Computed properties of NaKTe (P-62m)

NaKTe was derived from NaLiTe (P-62m) by replacing Li by K.

PBEsol: plane-wave DFT (VASP), gave the structure
HSE06: hybrid DFT (VASP), at the PBEsol geometry
MACE-MPA-0: machine-learned potential, relaxed for itself

Computing times, on virtual CPUs of a shared AMD EPYC server
Method | k-points | One run
PBEsol (VASP) | 3×3×5 | 1.6 min on 1 CPU
r2SCAN (VASP) | 3×3×5 | 2.2 min on 2 CPUs
HSE06 (VASP) | 2×2×3 | 1.8 min on 6 CPUs
DD-RSH-CAM (VASP) | 2×2×3 | 1.7 min on 6 CPUs
MACE-MPA-0 | n/a | under 1 s on 1 CPU
One run is the wall time to compute the 9-atom cell from scratch, at fixed geometry with those k-points, plus any analysis of its bands, orbitals and charges, which differs between methods. One run of DD-RSH-CAM (VASP) leaves out the run for its permittivity.

A machine-learned potential finds that this structure, once disturbed, distorts and gains at least 137 meV per atom. Spin-orbit coupling is left out of the properties listed below, though the crystal holds Te.

The crystal is hexagonal (P-62m). Its primitive cell in extended XYZ format, in Å:
9
Lattice="8.7321 0 0 -4.366 7.5622 0 0 0 4.8655" pbc="T T T"
K -1.134 1.963 2.433
K 2.267 0 2.433
K 3.233 5.599 2.433
Na -2.581 4.47 0
Na 5.162 0 0
Na 1.785 3.092 0
Te 0 0 0
Te 4.366 2.521 2.433
Te 0 5.041 2.433

Method | Band gap (eV) | Formation energy (eV/atom) | Volume per atom (Å³) | Highest TO phonon at Γ (cm⁻¹)
PBEsol | 1.10 | −0.828 | 35.70 | 172
HSE06 | 1.86 | n/a | n/a | n/a
MACE-MPA-0 | n/a | −0.855 | 36.08 | 170

In PBEsol the gap is direct; the valence edge is mainly Te p; the conduction edge is mainly Te s and Na s. The hybrid DD-RSH-CAM in the program VASP disagrees on the band gap, giving 2.37 eV.

A sample of this composition has been made, with a cell that fits Pnma (Hitzbleck et al., 1989).

At 0 K, PBEsol finds it unstable, with imaginary vibration at the zone centre (down to 41i cm⁻¹).